Relaxed structures: CuGaSe2

Films of CuGaSe2 with (110) faces were cut to different thicknesses. Each has the bulk's composition, and bare surfaces. The in-plane lattice was held at the bulk's, and all atoms relaxed.

The (110) surface of CuGaSe2 (I-42d), 3.9 Å film, relaxed in PBEsol (GPAW):
8
Lattice="6.8206 -0.002 0 -2.2374 6.4432 0 0 0 15.0317" pbc="T T F"
Se 2.465 5.31 6.11
Se 0.179 2.434 6.585
Ga 6.348 0.189 7.17
Cu 2.439 3.338 7.335
Cu 3.557 0.117 7.697
Ga 5.229 3.41 7.862
Se -0.94 5.656 8.446
Se 3.584 2.088 8.922

The (110) surface of CuGaSe2 (I-42d), 9.9 Å film, relaxed in PBEsol (GPAW):
20
Lattice="6.8206 -0.002 0 -2.2374 6.4432 0 0 0 20.9452" pbc="T T F"
Se 2.293 5.596 6.126
Se 0.014 2.434 6.538
Ga 6.394 0.127 7.136
Cu 2.049 3.518 7.105
Cu 1.473 6.296 8.241
Se 3.5 2.294 8.477
Ga -1.061 3.236 8.547
Se -0.927 5.674 8.544
Se 2.37 5.604 10.376
Ga 2.386 3.153 10.473
Cu -2.18 6.403 10.473
Se 0.066 2.366 10.569
Se -1.081 5.457 12.401
Ga 1.179 6.383 12.398
Se 3.563 2.383 12.468
Cu -0.883 2.986 12.704
Ga 6.559 0.359 13.809
Cu 1.931 3.352 13.84
Se 2.289 5.63 14.407
Se 0.048 2.441 14.819
